Relaxed structures: NbW2S3Se3

One point defect at a time was put into NbW2S3Se3: S vacancy (site 3 of 3); Se vacancy (site 1 of 3); W vacancy (site 2 of 2). The perfect cell has 36 atoms. Its lattice was held, and the atoms relaxed.

NbW2S3Se3 (P3m1), relaxed in r2SCAN+rVV10:
{"group": "P3m1", "cell": {"a": 3.289, "c": 18.998}, "sites": [["Nb", "1b", "1/3", "2/3", 0.3269], ["S", "1a", 0, 0, 0.2457], ["S", "1b", "1/3", "2/3", 0.5818], ["S", "1c", "2/3", "1/3", 0.0897], ["Se", "1a", 0, 0, 0.4188], ["Se", "1b", "1/3", "2/3", 0.7496], ["Se", "1c", "2/3", "1/3", 0.9219], ["W", "1a", 0, 0, 0.0103], ["W", "1c", "2/3", "1/3", 0.6612]]}

A neutral S vacancy (site 3 of 3) in NbW2S3Se3 (P3m1), 36-atom cell, relaxed in r2SCAN+rVV10:
{"group": "P3m1", "cell": {"a": 6.578, "c": 18.998}, "sites": [["Nb", "1a", 0, 0, 0.3281], ["Nb", "3d", 0.505, 0.0099, 0.3276], ["S", "1b", "1/3", "2/3", 0.249], ["S", "1c", "2/3", "1/3", 0.09], ["S", "3d", 0.1667, 0.3333, 0.0901], ["S", "3d", 0.3301, 0.1651, 0.2462], ["S", "3d", 0.5006, 0.0012, 0.5812], ["Se", "1a", 0, 0, 0.7481], ["Se", "1b", "1/3", "2/3", 0.4174], ["Se", "1c", "2/3", "1/3", 0.9222], ["Se", "3d", 0.0048, 0.5024, 0.7477], ["Se", "3d", 0.1667, 0.3333, 0.9222], ["Se", "3d", 0.3325, 0.1662, 0.4206], ["W", "1b", "1/3", "2/3", 0.0107], ["W", "1c", "2/3", "1/3", 0.6599], ["W", "3d", 0.1634, 0.3267, 0.6599], ["W", "3d", 0.3333, 0.1666, 0.0106]]}

A neutral S vacancy (site 3 of 3) in NbW2S3Se3 (P3m1), 36-atom cell, relaxed in rVV10:
{"group": "P3m1", "cell": {"a": 6.67, "c": 18.997}, "sites": [["Nb", "1a", 0, 0, 0.3273], ["Nb", "3d", 0.5004, 0.0009, 0.3277], ["S", "1b", "1/3", "2/3", 0.246], ["S", "1c", "2/3", "1/3", 0.091], ["S", "3d", 0.1667, 0.3333, 0.0911], ["S", "3d", 0.3334, 0.1667, 0.2456], ["S", "3d", 0.5005, 0.0009, 0.5801], ["Se", "1a", 0, 0, 0.7501], ["Se", "1b", "1/3", "2/3", 0.4211], ["Se", "1c", "2/3", "1/3", 0.9205], ["Se", "3d", 0.0044, 0.5022, 0.7493], ["Se", "3d", 0.1667, 0.3333, 0.9204], ["Se", "3d", 0.3326, 0.1663, 0.4215], ["W", "1b", "1/3", "2/3", 0.0106], ["W", "1c", "2/3", "1/3", 0.6595], ["W", "3d", 0.1628, 0.3256, 0.6597], ["W", "3d", 0.3333, 0.1667, 0.0106]]}

A neutral Se vacancy (site 1 of 3) in NbW2S3Se3 (P3m1), 36-atom cell, relaxed in r2SCAN+rVV10:
{"group": "P3m1", "cell": {"a": 6.578, "c": 18.998}, "sites": [["Nb", "1c", "2/3", "1/3", 0.3264], ["Nb", "3d", 0.1807, 0.3613, 0.3252], ["S", "1a", 0, 0, 0.2631], ["S", "1b", "1/3", "2/3", 0.0892], ["S", "1c", "2/3", "1/3", 0.5821], ["S", "3d", 0.0004, 0.5002, 0.2418], ["S", "3d", 0.1661, 0.3322, 0.5818], ["S", "3d", 0.3328, 0.1664, 0.0893], ["Se", "1b", "1/3", "2/3", 0.9215], ["Se", "1c", "2/3", "1/3", 0.7499], ["Se", "3d", 0.1669, 0.3339, 0.7497], ["Se", "3d", 0.3335, 0.1667, 0.9215], ["Se", "3d", 0.5009, 0.0017, 0.4197], ["W", "1a", 0, 0, 0.0097], ["W", "1b", "1/3", "2/3", 0.661], ["W", "3d", 0.0001, 0.5, 0.0099], ["W", "3d", 0.3334, 0.1667, 0.6615]]}

A neutral Se vacancy (site 1 of 3) in NbW2S3Se3 (P3m1), 36-atom cell, relaxed in rVV10:
{"group": "P3m1", "cell": {"a": 6.67, "c": 18.997}, "sites": [["Nb", "1c", "2/3", "1/3", 0.3267], ["Nb", "3d", 0.1808, 0.3615, 0.3255], ["S", "1a", 0, 0, 0.2634], ["S", "1b", "1/3", "2/3", 0.0903], ["S", "1c", "2/3", "1/3", 0.5806], ["S", "3d", 0.0001, 0.5, 0.2412], ["S", "3d", 0.1659, 0.3319, 0.5802], ["S", "3d", 0.3328, 0.1664, 0.0904], ["Se", "1b", "1/3", "2/3", 0.9198], ["Se", "1c", "2/3", "1/3", 0.7512], ["Se", "3d", 0.167, 0.334, 0.751], ["Se", "3d", 0.3335, 0.1667, 0.9198], ["Se", "3d", 0.5009, 0.0017, 0.4216], ["W", "1a", 0, 0, 0.0098], ["W", "1b", "1/3", "2/3", 0.6603], ["W", "3d", 0.0001, 0.5, 0.0099], ["W", "3d", 0.3334, 0.1667, 0.661]]}

A neutral W vacancy (site 2 of 2) in NbW2S3Se3 (P3m1), 36-atom cell, relaxed in r2SCAN+rVV10:
{"group": "P3m1", "cell": {"a": 6.578, "c": 18.998}, "sites": [["Nb", "1b", "1/3", "2/3", 0.3281], ["Nb", "3d", 0.3435, 0.1717, 0.329], ["S", "1a", 0, 0, 0.0902], ["S", "1b", "1/3", "2/3", 0.58], ["S", "1c", "2/3", "1/3", 0.2456], ["S", "3d", 0.165, 0.33, 0.2488], ["S", "3d", 0.3294, 0.1647, 0.5817], ["S", "3d", 0.5002, 0.0003, 0.0901], ["Se", "1a", 0, 0, 0.9224], ["Se", "1b", "1/3", "2/3", 0.7405], ["Se", "1c", "2/3", "1/3", 0.4241], ["Se", "3d", 0.0007, 0.5004, 0.9222], ["Se", "3d", 0.1667, 0.3334, 0.4198], ["Se", "3d", 0.3449, 0.1725, 0.7498], ["W", "1c", "2/3", "1/3", 0.0104], ["W", "3d", 0.1667, 0.3334, 0.0108], ["W", "3d", 0.5096, 0.0191, 0.6552]]}

A neutral W vacancy (site 2 of 2) in NbW2S3Se3 (P3m1), 36-atom cell, relaxed in rVV10:
{"group": "P3m1", "cell": {"a": 6.67, "c": 18.997}, "sites": [["Nb", "1b", "1/3", "2/3", 0.3279], ["Nb", "3d", 0.3349, 0.1675, 0.3283], ["S", "1a", 0, 0, 0.0912], ["S", "1b", "1/3", "2/3", 0.5793], ["S", "1c", "2/3", "1/3", 0.2461], ["S", "3d", 0.1663, 0.3325, 0.2464], ["S", "3d", 0.3282, 0.1641, 0.5814], ["S", "3d", 0.5002, 0.0005, 0.0911], ["Se", "1a", 0, 0, 0.9206], ["Se", "1b", "1/3", "2/3", 0.7426], ["Se", "1c", "2/3", "1/3", 0.4229], ["Se", "3d", 0.0009, 0.5005, 0.9204], ["Se", "3d", 0.1668, 0.3335, 0.4217], ["Se", "3d", 0.3431, 0.1716, 0.7519], ["W", "1c", "2/3", "1/3", 0.0103], ["W", "3d", 0.1667, 0.3335, 0.0109], ["W", "3d", 0.509, 0.018, 0.6554]]}
